Relaxed structures: Pt5Ni

In Pt5Ni, every Pt atom was replaced by Pd, Ir or Au. Each began in the structure of Pt5Ni, and the atoms and the lattice relaxed within its symmetry.

Pt5Ni (P4/mmm), spin-polarized, relaxed in PBEsol (our DFT code):
{"group": "P4/mmm", "cell": {"a": 2.746, "c": 11.363}, "sites": [["Ni", "1a", 0, 0, 0], ["Pt", "1d", 0.5, 0.5, 0.5], ["Pt", "2g", 0, 0, 0.3253], ["Pt", "2h", 0.5, 0.5, 0.1495]]}

Pt5Ni (P4/mmm), spin-polarized, relaxed in AM05 (VASP):
{"group": "P4/mmm", "cell": {"a": 2.739, "c": 11.324}, "sites": [["Ni", "1a", 0, 0, 0], ["Pt", "1d", 0.5, 0.5, 0.5], ["Pt", "2g", 0, 0, 0.3253], ["Pt", "2h", 0.5, 0.5, 0.1498]]}

Pt5Ni (P4/mmm), spin-polarized, relaxed in OFR2 (VASP):
{"group": "P4/mmm", "cell": {"a": 2.75, "c": 11.414}, "sites": [["Ni", "1a", 0, 0, 0], ["Pt", "1d", 0.5, 0.5, 0.5], ["Pt", "2g", 0, 0, 0.3255], ["Pt", "2h", 0.5, 0.5, 0.149]]}

Pt5Ni (P4/mmm), spin-polarized, relaxed in HISS (our DFT code) (doubtful):
{"group": "P4/mmm", "cell": {"a": 2.751, "c": 11.583}, "sites": [["Ni", "1a", 0, 0, 0], ["Pt", "1d", 0.5, 0.5, 0.5], ["Pt", "2g", 0, 0, 0.3304], ["Pt", "2h", 0.5, 0.5, 0.1559]]}

Pt5Ni (P4/mmm), spin-polarized, relaxed in HSE06 (our DFT code) (doubtful):
{"group": "P4/mmm", "cell": {"a": 2.754, "c": 11.592}, "sites": [["Ni", "1a", 0, 0, 0], ["Pt", "1d", 0.5, 0.5, 0.5], ["Pt", "2g", 0, 0, 0.3296], ["Pt", "2h", 0.5, 0.5, 0.1543]]}

Ir5Ni (P4/mmm), relaxed in OFR2 (VASP):
{"group": "P4/mmm", "cell": {"a": 2.705, "c": 11.108}, "sites": [["Ir", "1d", 0.5, 0.5, 0.5], ["Ir", "2g", 0, 0, 0.3261], ["Ir", "2h", 0.5, 0.5, 0.1551], ["Ni", "1a", 0, 0, 0]]}

Ir5Ni (P4/mmm), relaxed in HISS (our DFT code):
{"group": "P4/mmm", "cell": {"a": 2.69, "c": 10.997}, "sites": [["Ir", "1d", 0.5, 0.5, 0.5], ["Ir", "2g", 0, 0, 0.3254], ["Ir", "2h", 0.5, 0.5, 0.1559], ["Ni", "1a", 0, 0, 0]]}

Au5Ni (P4/mmm), relaxed in AM05 (VASP):
{"group": "P4/mmm", "cell": {"a": 2.883, "c": 11.399}, "sites": [["Au", "1d", 0.5, 0.5, 0.5], ["Au", "2g", 0, 0, 0.3215], ["Au", "2h", 0.5, 0.5, 0.1432], ["Ni", "1a", 0, 0, 0]]}

Au5Ni (P4/mmm), relaxed in OFR2 (VASP):
{"group": "P4/mmm", "cell": {"a": 2.896, "c": 11.452}, "sites": [["Au", "1d", 0.5, 0.5, 0.5], ["Au", "2g", 0, 0, 0.3213], ["Au", "2h", 0.5, 0.5, 0.1424], ["Ni", "1a", 0, 0, 0]]}

Au5Ni (P4/mmm), relaxed in HISS (our DFT code):
{"group": "P4/mmm", "cell": {"a": 2.933, "c": 11.349}, "sites": [["Au", "1d", 0.5, 0.5, 0.5], ["Au", "2g", 0, 0, 0.3201], ["Au", "2h", 0.5, 0.5, 0.1415], ["Ni", "1a", 0, 0, 0]]}

Au5Ni (P4/mmm), held on the lattice of Pt5Ni, relaxed in PBEsol (our DFT code):
{"group": "P4/mmm", "cell": {"a": 2.746, "c": 11.363}, "sites": [["Au", "1d", 0.5, 0.5, 0.5], ["Au", "2g", 0, 0, 0.3222], ["Au", "2h", 0.5, 0.5, 0.1445], ["Ni", "1a", 0, 0, 0]]}

Au5Ni (P4/mmm), held on the lattice of Pt5Ni, relaxed in AM05 (VASP):
{"group": "P4/mmm", "cell": {"a": 2.739, "c": 11.323}, "sites": [["Au", "1d", 0.5, 0.5, 0.5], ["Au", "2g", 0, 0, 0.3223], ["Au", "2h", 0.5, 0.5, 0.1447], ["Ni", "1a", 0, 0, 0]]}

Au5Ni (P4/mmm), held on the lattice of Pt5Ni, relaxed in r2SCAN (our DFT code):
{"group": "P4/mmm", "cell": {"a": 2.762, "c": 11.492}, "sites": [["Au", "1d", 0.5, 0.5, 0.5], ["Au", "2g", 0, 0, 0.3219], ["Au", "2h", 0.5, 0.5, 0.1437], ["Ni", "1a", 0, 0, 0]]}

Au5Ni (P4/mmm), held on the lattice of Pt5Ni, relaxed in OFR2 (VASP):
{"group": "P4/mmm", "cell": {"a": 2.75, "c": 11.412}, "sites": [["Au", "1d", 0.5, 0.5, 0.5], ["Au", "2g", 0, 0, 0.3221], ["Au", "2h", 0.5, 0.5, 0.1442], ["Ni", "1a", 0, 0, 0]]}

Au5Ni (P4/mmm), held on the lattice of Pt5Ni, relaxed in HISS (our DFT code):
{"group": "P4/mmm", "cell": {"a": 2.75, "c": 11.589}, "sites": [["Au", "1d", 0.5, 0.5, 0.5], ["Au", "2g", 0, 0, 0.3215], ["Au", "2h", 0.5, 0.5, 0.1437], ["Ni", "1a", 0, 0, 0]]}

Au5Ni (P4/mmm), held on the lattice of Pt5Ni, relaxed in HSE06 (our DFT code):
{"group": "P4/mmm", "cell": {"a": 2.754, "c": 11.592}, "sites": [["Au", "1d", 0.5, 0.5, 0.5], ["Au", "2g", 0, 0, 0.3217], ["Au", "2h", 0.5, 0.5, 0.1439], ["Ni", "1a", 0, 0, 0]]}
